Relaxed structures: Nb4C2SiGe

In Nb4C2SiGe, one C atom in 8 was replaced by N, O or P. All runs used one cell of 32 atoms, in which the atoms and the lattice relaxed.

Nb4C2SiGe (P-6m2), relaxed in PBEsol:
{"group": "P-6m2", "cell": {"a": 3.201, "c": 12.488}, "sites": [["C", "2i", "2/3", "1/3", 0.2526], ["Ge", "1a", 0, 0, 0], ["Nb", "2g", 0, 0, 0.3476], ["Nb", "2h", "1/3", "2/3", 0.1591], ["Si", "1d", "1/3", "2/3", 0.5]]}

Nb4C2SiGe (P-6m2), relaxed in HSE06:
{"group": "P-6m2", "cell": {"a": 3.221, "c": 12.392}, "sites": [["C", "2i", "2/3", "1/3", 0.2527], ["Ge", "1a", 0, 0, 0], ["Nb", "2g", 0, 0, 0.3479], ["Nb", "2h", "1/3", "2/3", 0.1592], ["Si", "1d", "1/3", "2/3", 0.5]]}

N substituting for C in Nb4C2SiGe (P-6m2), 1 in 8, relaxed in r2SCAN:
{"group": "P3m1", "cell": {"a": 6.494, "c": 12.372}, "sites": [["C", "1a", 0, 0, 0.7476], ["C", "3d", 0, 0.5, 0.7474], ["C", "3d", 0.5001, 0.0001, 0.2525], ["Ge", "1c", "2/3", "1/3", 0.0006], ["Ge", "3d", 0.1663, 0.3326, 0.0004], ["N", "1a", 0, 0, 0.2521], ["Nb", "1b", "1/3", "2/3", 0.1581], ["Nb", "1b", "1/3", "2/3", 0.8415], ["Nb", "1c", "2/3", "1/3", 0.349], ["Nb", "1c", "2/3", "1/3", 0.6512], ["Nb", "3d", 0.1668, 0.3335, 0.6513], ["Nb", "3d", 0.1672, 0.3344, 0.3472], ["Nb", "3d", 0.3336, 0.1668, 0.8415], ["Nb", "3d", 0.3337, 0.1668, 0.1602], ["Si", "1b", "1/3", "2/3", 0.4995], ["Si", "3d", 0.3322, 0.1661, 0.4996]]}

N substituting for C in Nb4C2SiGe (P-6m2), 1 in 8, relaxed in PBEsol:
{"group": "P3m1", "cell": {"a": 6.395, "c": 12.493}, "sites": [["C", "1a", 0, 0, 0.7473], ["C", "3d", 0.5001, 0.0001, 0.7472], ["C", "3d", 0.5001, 0.0003, 0.2528], ["Ge", "1c", "2/3", "1/3", 0.0007], ["Ge", "3d", 0.1664, 0.3329, 0.0004], ["N", "1a", 0, 0, 0.2526], ["Nb", "1b", "1/3", "2/3", 0.1588], ["Nb", "1b", "1/3", "2/3", 0.8406], ["Nb", "1c", "2/3", "1/3", 0.3482], ["Nb", "1c", "2/3", "1/3", 0.6522], ["Nb", "3d", 0.1667, 0.3333, 0.6522], ["Nb", "3d", 0.1668, 0.3336, 0.3464], ["Nb", "3d", 0.3329, 0.1664, 0.1607], ["Nb", "3d", 0.3333, 0.1667, 0.8408], ["Si", "1b", "1/3", "2/3", 0.4995], ["Si", "3d", 0.3322, 0.1661, 0.4996]]}

N substituting for C in Nb4C2SiGe (P-6m2), 1 in 8, relaxed in HSE06:
{"group": "P3m1", "cell": {"a": 6.441, "c": 12.38}, "sites": [["C", "1a", 0, 0, 0.7472], ["C", "3d", 0.5, 0, 0.7471], ["C", "3d", 0.5001, 0.0002, 0.2528], ["Ge", "1c", "2/3", "1/3", 0.0005], ["Ge", "3d", 0.1664, 0.3327, 0.0004], ["N", "1a", 0, 0, 0.2526], ["Nb", "1b", "1/3", "2/3", 0.1592], ["Nb", "1b", "1/3", "2/3", 0.8401], ["Nb", "1c", "2/3", "1/3", 0.3482], ["Nb", "1c", "2/3", "1/3", 0.6522], ["Nb", "3d", 0.1667, 0.3334, 0.6521], ["Nb", "3d", 0.167, 0.334, 0.3463], ["Nb", "3d", 0.3332, 0.1666, 0.1613], ["Nb", "3d", 0.3334, 0.1667, 0.8404], ["Si", "1b", "1/3", "2/3", 0.4996], ["Si", "3d", 0.3323, 0.1661, 0.4996]]}

O substituting for C in Nb4C2SiGe (P-6m2), 1 in 8, relaxed in r2SCAN:
{"group": "P3m1", "cell": {"a": 6.523, "c": 12.286}, "sites": [["C", "1a", 0, 0, 0.7478], ["C", "3d", 0.5001, 0.0002, 0.7477], ["C", "3d", 0.5002, 0.0004, 0.2526], ["Ge", "1c", "2/3", "1/3", 0.0011], ["Ge", "3d", 0.1655, 0.3311, 0.0007], ["Nb", "1b", "1/3", "2/3", 0.1567], ["Nb", "1b", "1/3", "2/3", 0.8417], ["Nb", "1c", "2/3", "1/3", 0.3503], ["Nb", "1c", "2/3", "1/3", 0.6513], ["Nb", "3d", 0.1665, 0.333, 0.6515], ["Nb", "3d", 0.1712, 0.3425, 0.3481], ["Nb", "3d", 0.3331, 0.1666, 0.8419], ["Nb", "3d", 0.3415, 0.1708, 0.1589], ["O", "1a", 0, 0, 0.2504], ["Si", "1b", "1/3", "2/3", 0.4986], ["Si", "3d", 0.3298, 0.1649, 0.4994]]}

O substituting for C in Nb4C2SiGe (P-6m2), 1 in 8, relaxed in PBEsol:
{"group": "P3m1", "cell": {"a": 6.424, "c": 12.398}, "sites": [["C", "1a", 0, 0, 0.7474], ["C", "3d", 0.5002, 0.0004, 0.7474], ["C", "3d", 0.5003, 0.0007, 0.2528], ["Ge", "1c", "2/3", "1/3", 0.0009], ["Ge", "3d", 0.1661, 0.3322, 0.0005], ["Nb", "1b", "1/3", "2/3", 0.158], ["Nb", "1b", "1/3", "2/3", 0.8405], ["Nb", "1c", "2/3", "1/3", 0.3492], ["Nb", "1c", "2/3", "1/3", 0.6521], ["Nb", "3d", 0.1664, 0.3328, 0.6521], ["Nb", "3d", 0.1701, 0.3402, 0.3473], ["Nb", "3d", 0.3328, 0.1664, 0.8412], ["Nb", "3d", 0.3387, 0.1693, 0.1597], ["O", "1a", 0, 0, 0.2515], ["Si", "1b", "1/3", "2/3", 0.499], ["Si", "3d", 0.3304, 0.1652, 0.4994]]}

O substituting for C in Nb4C2SiGe (P-6m2), 1 in 8, relaxed in HSE06:
{"group": "P3m1", "cell": {"a": 6.467, "c": 12.297}, "sites": [["C", "1a", 0, 0, 0.7473], ["C", "3d", 0.5001, 0.0003, 0.7473], ["C", "3d", 0.5003, 0.0006, 0.253], ["Ge", "1c", "2/3", "1/3", 0.001], ["Ge", "3d", 0.1658, 0.3315, 0.0007], ["Nb", "1b", "1/3", "2/3", 0.1579], ["Nb", "1b", "1/3", "2/3", 0.8404], ["Nb", "1c", "2/3", "1/3", 0.3494], ["Nb", "1c", "2/3", "1/3", 0.6522], ["Nb", "3d", 0.1664, 0.3329, 0.652], ["Nb", "3d", 0.1708, 0.3417, 0.3473], ["Nb", "3d", 0.3328, 0.1664, 0.8409], ["Nb", "3d", 0.3397, 0.1699, 0.1602], ["O", "1a", 0, 0, 0.2506], ["Si", "1b", "1/3", "2/3", 0.4987], ["Si", "3d", 0.3301, 0.1651, 0.4994]]}

P substituting for C in Nb4C2SiGe (P-6m2), 1 in 8, relaxed in r2SCAN:
{"group": "P3m1", "cell": {"a": 6.596, "c": 12.321}, "sites": [["C", "1a", 0, 0, 0.7474], ["C", "3d", 0.0007, 0.5003, 0.7476], ["C", "3d", 0.001, 0.5005, 0.2528], ["Ge", "1c", "2/3", "1/3", 0.9942], ["Ge", "3d", 0.1678, 0.3357, 0.9988], ["Nb", "1b", "1/3", "2/3", 0.1574], ["Nb", "1b", "1/3", "2/3", 0.8403], ["Nb", "1c", "2/3", "1/3", 0.3502], ["Nb", "1c", "2/3", "1/3", 0.6531], ["Nb", "3d", 0.1663, 0.3327, 0.6523], ["Nb", "3d", 0.1757, 0.3513, 0.354], ["Nb", "3d", 0.3328, 0.1664, 0.8404], ["Nb", "3d", 0.356, 0.178, 0.1533], ["P", "1a", 0, 0, 0.2511], ["Si", "1b", "1/3", "2/3", 0.5041], ["Si", "3d", 0.3368, 0.1684, 0.5014]]}

P substituting for C in Nb4C2SiGe (P-6m2), 1 in 8, relaxed in PBEsol:
{"group": "P3m1", "cell": {"a": 6.518, "c": 12.35}, "sites": [["C", "1a", 0, 0, 0.7472], ["C", "3d", 0.0005, 0.5003, 0.7474], ["C", "3d", 0.0006, 0.5003, 0.253], ["Ge", "1c", "2/3", "1/3", 0.994], ["Ge", "3d", 0.168, 0.336, 0.9989], ["Nb", "1b", "1/3", "2/3", 0.1585], ["Nb", "1b", "1/3", "2/3", 0.8396], ["Nb", "1c", "2/3", "1/3", 0.3492], ["Nb", "1c", "2/3", "1/3", 0.6538], ["Nb", "3d", 0.1663, 0.3326, 0.6529], ["Nb", "3d", 0.1757, 0.3513, 0.3536], ["Nb", "3d", 0.3325, 0.1663, 0.8399], ["Nb", "3d", 0.3559, 0.1779, 0.1536], ["P", "1a", 0, 0, 0.2512], ["Si", "1b", "1/3", "2/3", 0.5043], ["Si", "3d", 0.3367, 0.1683, 0.5014]]}

P substituting for C in Nb4C2SiGe (P-6m2), 1 in 8, relaxed in HSE06:
{"group": "P3m1", "cell": {"a": 6.543, "c": 12.321}, "sites": [["C", "1a", 0, 0, 0.7471], ["C", "3d", 0.0007, 0.5004, 0.7473], ["C", "3d", 0.0008, 0.5004, 0.2531], ["Ge", "1c", "2/3", "1/3", 0.9945], ["Ge", "3d", 0.168, 0.336, 0.9989], ["Nb", "1b", "1/3", "2/3", 0.1586], ["Nb", "1b", "1/3", "2/3", 0.8393], ["Nb", "1c", "2/3", "1/3", 0.3494], ["Nb", "1c", "2/3", "1/3", 0.6536], ["Nb", "3d", 0.1664, 0.3327, 0.6529], ["Nb", "3d", 0.1756, 0.3511, 0.3535], ["Nb", "3d", 0.3329, 0.1665, 0.8394], ["Nb", "3d", 0.3555, 0.1778, 0.1542], ["P", "1a", 0, 0, 0.2514], ["Si", "1b", "1/3", "2/3", 0.5037], ["Si", "3d", 0.337, 0.1685, 0.5014]]}
